DyHgPb (F-43m)

This crystal was modelled from DyAuPb (F-43m) by replacing Au by Hg.

Method
We optimised the atoms and lattice with plane-wave PBEsol in our DFT code, keeping the symmetry. We then ran the hybrid HSE06 (our DFT code) on the result.

Computing times, on virtual CPUs of a shared AMD EPYC server
Method | k-points | One run
PBEsol (our DFT code) | 9×9×9 | 68 s on 1 CPU
r2SCAN (VASP) | 9×9×9 | not given
MS-B86bl (VASP) | 9×9×9 | not given
HSE06 (our DFT code) | 7×7×7 | 5.2 min on 6 CPUs
One run is the wall time to compute the 3-atom cell from scratch, at fixed geometry with those k-points, plus any analysis of its bands, orbitals and charges, which differs between methods.

PBEsol: Without U the 4f levels lie too near the Fermi level. HSE06: An open 4f shell can settle in one of several states, which need not be the lowest. HSE06 tends to make a metal's bands too wide and its moments too large, so a GGA is often nearer to measurement. The density of states is a broadened average over interpolated bands, and can be 20% or more from the value at the Fermi level itself. The spins were started parallel, and another order may lie lower.

Properties
Formation energy (eV/atom): PBEsol gives −0.402
Spin moment per atom (μB): PBEsol gives 1.48, HSE06 gives 1.39
Volume per atom (Å³): PBEsol gives 28.48
Density of states at E_F (states/eV per atom): PBEsol gives 3.06, HSE06 gives 2.15

It has no band gap in PBEsol, and the states at the Fermi level are mainly Dy f. It has none in HSE06 either. All-electron LDA in the program FLEUR disagrees on the density of states at E_F, giving 6.21 states/eV per atom. The machine-learned potential MACE-MPA-0 disagrees on the formation energy, giving −0.227 eV/atom. OFR2 in the program VASP has no result, as it failed a test of convergence. The hybrid M06-SX in the program VASP has no result, as it failed a test of convergence.

Stability
At 0 K, PBEsol in the program VASP finds no imaginary vibration at the zone centre.

Structure
The crystal is cubic (F-43m). Its primitive cell in fractional coordinates:
a, b, c = 4.944, 4.944, 4.944 Å; α, β, γ = 60°, 60°, 60°
Dy 0 0 0
Hg 0.75 0.75 0.75
Pb 0.5 0.5 0.5